Orthorhombic In9GaSn2 from first principles

The starting structure is a calculated one from the Alexandria database (agm005855512).

Method
PBEsol: plane-wave DFT (VASP), gave the structure

Computing times, on virtual CPUs of a shared Intel Xeon server
Method | k-points | One run
PBEsol (VASP) | 7×6×2 | not given
r2SCAN (GPAW) | 7×6×2 | 5 min on 8 CPUs
mBEEF (VASP) | 7×6×2 | not given
One run is the wall time to compute the 12-atom cell from scratch, at fixed geometry with those k-points, plus any analysis of its bands, orbitals and charges, which differs between methods.

The density of states is a broadened average over interpolated bands, and can be 20% or more from the value at the Fermi level itself. A review of the runs doubts the density of states from PBEsol (VASP), r2SCAN (GPAW) and mBEEF (VASP), as the k-mesh, or the interpolation on it, may be too coarse.

Structure
The crystal is orthorhombic (Pmmm). Its primitive cell in JSON:
{"lattice_angstrom": [[4.522, 0.0, 0.0], [0.0, 5.0958, 0.0], [0.0, 0.0, 13.0732]], "species": ["Ga", "In", "In", "In", "In", "In", "In", "In", "In", "In", "Sn", "Sn"], "fractional": [[0.0, 0.5, 0.5], [0.0, 0.0, 0.0], [0.5, 0.0, 0.5], [0.5, 0.5, 0.0], [0.0, 0.0, 0.3383], [0.0, 0.0, 0.6617], [0.5, 0.0, 0.1687], [0.5, 0.0, 0.8313], [0.5, 0.5, 0.3447], [0.5, 0.5, 0.6553], [0.0, 0.5, 0.1732], [0.0, 0.5, 0.8268]]}

Properties
Formation energy (eV/atom): PBEsol gives 0.005
Volume per atom (Å³): PBEsol gives 25.10
Density of states within 0.4 eV of E_F (states/eV per atom): PBEsol gives 0.40

It has no band gap in PBEsol, and the states at the Fermi level are mainly In p and In s. With 9×8×3 k-points in place of 7×6×2, PBEsol gives a density of states within 0.4 eV of E_F of 0.50 states/eV per atom.

Stability
The machine-learned potential PET-OMAD-S relaxes the crystal into a higher symmetry, or very nearly so.